Relaxed structures: TaCuAl

In TaCuAl, a fraction x of the Cu atoms was replaced by Ag. Every composition used one cell of 12 atoms with 4 of these sites, and the atoms and the lattice relaxed.

TaCuAl (Imma), relaxed in r2SCAN+D3(BJ):
{"group": "Imma", "cell": {"a": 4.892, "b": 5.018, "c": 6.886}, "sites": [["Al", "4a", 0, 0, 0], ["Cu", "4c", 0.25, 0.25, 0.25], ["Ta", "4e", 0, 0.25, 0.6272]]}

TaCuAl (Imma), relaxed in HSEsol:
{"group": "Imma", "cell": {"a": 4.889, "b": 5.037, "c": 6.887}, "sites": [["Al", "4a", 0, 0, 0], ["Cu", "4c", 0.25, 0.25, 0.25], ["Ta", "4e", 0, 0.25, 0.628]]}

Ta4Cu3AgAl4 (P2/m), relaxed in PBEsol:
{"group": "P2/m", "cell": {"a": 4.958, "b": 5.077, "c": 6.97, "beta": 90.44}, "sites": [["Ag", "1d", 0.5, 0, 0], ["Al", "4o", 0.2425, 0.252, 0.2559], ["Cu", "1a", 0, 0, 0], ["Cu", "1f", 0, 0.5, 0.5], ["Cu", "1h", 0.5, 0.5, 0.5], ["Ta", "2m", 0.2488, 0, 0.6187], ["Ta", "2n", 0.2468, 0.5, 0.8764]]}

Ta4Cu3AgAl4 (P2/m), relaxed in HSEsol:
{"group": "P2/m", "cell": {"a": 4.947, "b": 5.083, "c": 6.962, "beta": 90.43}, "sites": [["Ag", "1d", 0.5, 0, 0], ["Al", "4o", 0.2426, 0.252, 0.2562], ["Cu", "1a", 0, 0, 0], ["Cu", "1f", 0, 0.5, 0.5], ["Cu", "1h", 0.5, 0.5, 0.5], ["Ta", "2m", 0.2487, 0, 0.6186], ["Ta", "2n", 0.247, 0.5, 0.8771]]}

Ta2CuAgAl2 (C2/m), relaxed in r2SCAN:
{"group": "C2/m", "cell": {"a": 8.614, "b": 5.151, "c": 5.028, "beta": 124.7}, "sites": [["Ag", "2d", 0, 0.5, 0.5], ["Al", "4e", 0.25, 0.25, 0], ["Cu", "2b", 0, 0.5, 0], ["Ta", "4i", 0.1193, 0, 0.3678]]}

Ta2CuAgAl2 (C2/m), relaxed in PBEsol:
{"group": "C2/m", "cell": {"a": 8.571, "b": 5.127, "c": 5.012, "beta": 124.69}, "sites": [["Ag", "2d", 0, 0.5, 0.5], ["Al", "4e", 0.25, 0.25, 0], ["Cu", "2b", 0, 0.5, 0], ["Ta", "4i", 0.1192, 0, 0.3676]]}

Ta2CuAgAl2 (C2/m), relaxed in r2SCAN+D3(BJ):
{"group": "C2/m", "cell": {"a": 8.571, "b": 5.119, "c": 5.006, "beta": 124.73}, "sites": [["Ag", "2d", 0, 0.5, 0.5], ["Al", "4e", 0.25, 0.25, 0], ["Cu", "2b", 0, 0.5, 0], ["Ta", "4i", 0.1196, 0, 0.368]]}

Ta2CuAgAl2 (C2/m), relaxed in HSE06:
{"group": "C2/m", "cell": {"a": 8.622, "b": 5.175, "c": 5.03, "beta": 124.65}, "sites": [["Ag", "2d", 0, 0.5, 0.5], ["Al", "4e", 0.25, 0.25, 0], ["Cu", "2b", 0, 0.5, 0], ["Ta", "4i", 0.1184, 0, 0.3672]]}

Ta2CuAgAl2 (C2/m), relaxed in HSEsol:
{"group": "C2/m", "cell": {"a": 8.557, "b": 5.132, "c": 4.998, "beta": 124.67}, "sites": [["Ag", "2d", 0, 0.5, 0.5], ["Al", "4e", 0.25, 0.25, 0], ["Cu", "2b", 0, 0.5, 0], ["Ta", "4i", 0.1189, 0, 0.3676]]}

Ta4CuAg3Al4 (P2/m), relaxed in PBEsol:
{"group": "P2/m", "cell": {"a": 5.104, "b": 5.16, "c": 7.091, "beta": 90.62}, "sites": [["Ag", "1d", 0.5, 0, 0], ["Ag", "1f", 0, 0.5, 0.5], ["Ag", "1h", 0.5, 0.5, 0.5], ["Al", "4o", 0.2407, 0.248, 0.2442], ["Cu", "1a", 0, 0, 0], ["Ta", "2m", 0.247, 0, 0.6215], ["Ta", "2n", 0.2462, 0.5, 0.8832]]}

Ta4CuAg3Al4 (P2/m), relaxed in HSEsol:
{"group": "P2/m", "cell": {"a": 5.086, "b": 5.163, "c": 7.081, "beta": 90.61}, "sites": [["Ag", "1d", 0.5, 0, 0], ["Ag", "1f", 0, 0.5, 0.5], ["Ag", "1h", 0.5, 0.5, 0.5], ["Al", "4o", 0.2408, 0.248, 0.244], ["Cu", "1a", 0, 0, 0], ["Ta", "2m", 0.247, 0, 0.6209], ["Ta", "2n", 0.2464, 0.5, 0.8832]]}

TaAgAl (Imma), relaxed in PBEsol:
{"group": "Imma", "cell": {"a": 5.177, "b": 5.2, "c": 7.143}, "sites": [["Ag", "4c", 0.25, 0.25, 0.25], ["Al", "4a", 0, 0, 0], ["Ta", "4e", 0, 0.25, 0.6318]]}

TaAgAl (Imma), relaxed in r2SCAN+D3(BJ):
{"group": "Imma", "cell": {"a": 5.169, "b": 5.199, "c": 7.147}, "sites": [["Ag", "4c", 0.25, 0.25, 0.25], ["Al", "4a", 0, 0, 0], ["Ta", "4e", 0, 0.25, 0.6315]]}

TaAgAl (Imma), relaxed in HSE06:
{"group": "Imma", "cell": {"a": 5.19, "b": 5.248, "c": 7.186}, "sites": [["Ag", "4c", 0.25, 0.25, 0.25], ["Al", "4a", 0, 0, 0], ["Ta", "4e", 0, 0.25, 0.6327]]}

TaAgAl (Imma), relaxed in HSEsol:
{"group": "Imma", "cell": {"a": 5.158, "b": 5.202, "c": 7.131}, "sites": [["Ag", "4c", 0.25, 0.25, 0.25], ["Al", "4a", 0, 0, 0], ["Ta", "4e", 0, 0.25, 0.632]]}
